Relaxed structures: Ga2SeS

Biaxial strain was applied to Ga2SeS in the (0001) plane. Positive strain is tensile. The atoms and the rest of the lattice relaxed, so that the only stress is the imposed one.

Ga2SeS (P-6m2), relaxed in LDA (GPAW):
{"group": "P-6m2", "cell": {"a": 3.639, "c": 15.476}, "sites": [["Ga", "2g", 0, 0, 0.4221], ["Ga", "2i", "2/3", "1/3", 0.0782], ["S", "2g", 0, 0, 0.146], ["Se", "2i", "2/3", "1/3", 0.3439]]}

Ga2SeS (P-6m2), -1.2% biaxial strain in the (0001) plane, relaxed in r2SCAN+rVV10 (VASP):
{"group": "P-6m2", "cell": {"a": 3.623, "c": 15.903}, "sites": [["Ga", "2g", 0, 0, 0.4237], ["Ga", "2i", "2/3", "1/3", 0.0766], ["S", "2g", 0, 0, 0.1428], ["Se", "2i", "2/3", "1/3", 0.347]]}

Ga2SeS (P-6m2), -1.2% biaxial strain in the (0001) plane, relaxed in rev-vdW-DF2 (VASP):
{"group": "P-6m2", "cell": {"a": 3.652, "c": 15.917}, "sites": [["Ga", "2g", 0, 0, 0.4232], ["Ga", "2i", "2/3", "1/3", 0.0771], ["S", "2g", 0, 0, 0.1443], ["Se", "2i", "2/3", "1/3", 0.3452]]}

Ga2SeS (P-6m2), -1.2% biaxial strain in the (0001) plane, relaxed in LDA (GPAW):
{"group": "P-6m2", "cell": {"a": 3.595, "c": 15.589}, "sites": [["Ga", "2g", 0, 0, 0.4228], ["Ga", "2i", "2/3", "1/3", 0.0776], ["S", "2g", 0, 0, 0.1464], ["Se", "2i", "2/3", "1/3", 0.3437]]}

Ga2SeS (P-6m2), -2.4% biaxial strain in the (0001) plane, relaxed in r2SCAN+rVV10 (VASP):
{"group": "P-6m2", "cell": {"a": 3.579, "c": 16.037}, "sites": [["Ga", "2g", 0, 0, 0.4245], ["Ga", "2i", "2/3", "1/3", 0.0759], ["S", "2g", 0, 0, 0.1429], ["Se", "2i", "2/3", "1/3", 0.3471]]}

Ga2SeS (P-6m2), -2.4% biaxial strain in the (0001) plane, relaxed in rev-vdW-DF2 (VASP):
{"group": "P-6m2", "cell": {"a": 3.607, "c": 16.017}, "sites": [["Ga", "2g", 0, 0, 0.4238], ["Ga", "2i", "2/3", "1/3", 0.0766], ["S", "2g", 0, 0, 0.1446], ["Se", "2i", "2/3", "1/3", 0.345]]}

Ga2SeS (P-6m2), -2.4% biaxial strain in the (0001) plane, relaxed in LDA (GPAW):
{"group": "P-6m2", "cell": {"a": 3.551, "c": 15.697}, "sites": [["Ga", "2g", 0, 0, 0.4233], ["Ga", "2i", "2/3", "1/3", 0.077], ["S", "2g", 0, 0, 0.1468], ["Se", "2i", "2/3", "1/3", 0.3434]]}

Ga2SeS (P-6m2), -3.6% biaxial strain in the (0001) plane, relaxed in r2SCAN+rVV10 (VASP):
{"group": "P-6m2", "cell": {"a": 3.535, "c": 16.129}, "sites": [["Ga", "2g", 0, 0, 0.4249], ["Ga", "2i", "2/3", "1/3", 0.0754], ["S", "2g", 0, 0, 0.1433], ["Se", "2i", "2/3", "1/3", 0.3467]]}

Ga2SeS (P-6m2), -3.6% biaxial strain in the (0001) plane, relaxed in rev-vdW-DF2 (VASP):
{"group": "P-6m2", "cell": {"a": 3.563, "c": 16.106}, "sites": [["Ga", "2g", 0, 0, 0.4243], ["Ga", "2i", "2/3", "1/3", 0.0761], ["S", "2g", 0, 0, 0.145], ["Se", "2i", "2/3", "1/3", 0.3447]]}

Ga2SeS (P-6m2), -3.6% biaxial strain in the (0001) plane, relaxed in LDA (GPAW):
{"group": "P-6m2", "cell": {"a": 3.508, "c": 15.806}, "sites": [["Ga", "2g", 0, 0, 0.4239], ["Ga", "2i", "2/3", "1/3", 0.0765], ["S", "2g", 0, 0, 0.1472], ["Se", "2i", "2/3", "1/3", 0.3432]]}

Ga2SeS (P-6m2), -3.6% biaxial strain in the (0001) plane, other dimensions held, relaxed in r2SCAN+rVV10 (VASP):
{"group": "P-6m2", "cell": {"a": 3.535, "c": 15.806}, "sites": [["Ga", "2g", 0, 0, 0.4236], ["Ga", "2i", "2/3", "1/3", 0.0768], ["S", "2g", 0, 0, 0.1458], ["Se", "2i", "2/3", "1/3", 0.3441]]}

Ga2SeS (P-6m2), -3.6% biaxial strain in the (0001) plane, other dimensions held, relaxed in rev-vdW-DF2 (VASP):
{"group": "P-6m2", "cell": {"a": 3.563, "c": 15.81}, "sites": [["Ga", "2g", 0, 0, 0.4231], ["Ga", "2i", "2/3", "1/3", 0.0772], ["S", "2g", 0, 0, 0.1472], ["Se", "2i", "2/3", "1/3", 0.3423]]}

Ga2SeS (P-6m2), -3.6% biaxial strain in the (0001) plane, other dimensions held, relaxed in LDA (GPAW):
{"group": "P-6m2", "cell": {"a": 3.508, "c": 15.479}, "sites": [["Ga", "2g", 0, 0, 0.4226], ["Ga", "2i", "2/3", "1/3", 0.0778], ["S", "2g", 0, 0, 0.1498], ["Se", "2i", "2/3", "1/3", 0.3404]]}
